Monoclinic TiTaSi2 from first principles

TiTaSi2 was derived from TiTaAl2 (P2/m; itself made from Ti by substitution) by replacing Al by Si.

We optimised the atoms and lattice with plane-wave r2SCAN in our DFT code, keeping the symmetry. We then ran AM05 (VASP) on the result. For comparison we relaxed it with PBEsol (our DFT code) and the machine-learned potential PET-OMat-S.

Computing times, on virtual CPUs of a shared AMD EPYC server
Method | k-points | One run
r2SCAN (our DFT code) | 8×12×8 | 38 s on 1 CPU
r2SCAN (VASP) | 8×12×8 | not given
PBEsol (our DFT code) | 8×12×8 | 27 s on 1 CPU
AM05 (VASP) | 8×12×8 | not given
r2SCAN+SOC (our DFT code) | 8×12×8 | 88 s on 1 CPU
PET-OMat-S | n/a | under 1 s on 1 CPU
PBEsol+DMFT (w2dynamics) | 14×10×8 | not given
One run is the wall time to compute the 4-atom cell from scratch, at fixed geometry with those k-points, plus any analysis of its bands, orbitals and charges, which differs between methods. DMFT's k-points and times are for primitive cells, which can have fewer atoms, and one run covers its bands and all the iterations of its loop.

A machine-learned potential finds that this structure, once disturbed, distorts and gains at least 417 meV per atom. The density of states is a broadened average over interpolated bands, and can be 20% or more from the value at the Fermi level itself.

Property | Method and value
Formation energy (eV/atom) | r2SCAN gives −0.157, PBEsol gives −0.271, PET-OMat-S gives −0.193
Volume per atom (Å³) | r2SCAN gives 15.28, PBEsol gives 15.07, PET-OMat-S gives 15.62
Bulk modulus (GPa) | PBEsol gives 166, PET-OMat-S gives 140
Density of states at E_F (states/eV per atom) | r2SCAN gives 0.69, PBEsol gives 0.74, AM05 gives 0.76
Shear modulus (GPa) | PBEsol gives 41, PET-OMat-S gives 22
Debye temperature from elasticity (K) | PBEsol gives 312, PET-OMat-S gives 231

It has no band gap in r2SCAN, and the states at the Fermi level are mainly Ti d and Ta d. Local-orbital BLYP in the program SIESTA has no result, as its relaxation didn't settle in 14 steps. The hybrid HISS in our DFT code has no result, as its relaxation didn't settle in 14 steps. Dynamical mean-field theory (PBEsol+DMFT in w2dynamics; U = 3.7 eV and J = 0.57 eV on Ti d) describes the paramagnet at 600 K. Such results depend on U and J. The paramagnet is a Fermi liquid. It has a mass enhancement of 1.1 and no large unscreened d moment.

At 0 K, PBEsol finds it unstable, with imaginary vibration at the zone centre (down to 59i cm⁻¹).

Monoclinic, P2/m (No. 10), with a = 4.609 Å, b = 2.849 Å, c = 4.949 Å, β = 109.8°
Si 1g (1/2, 0, 1/2), 1e (1/2, 1/2, 0)
Ti 1a (0, 0, 0)
Ta 1f (0, 1/2, 1/2)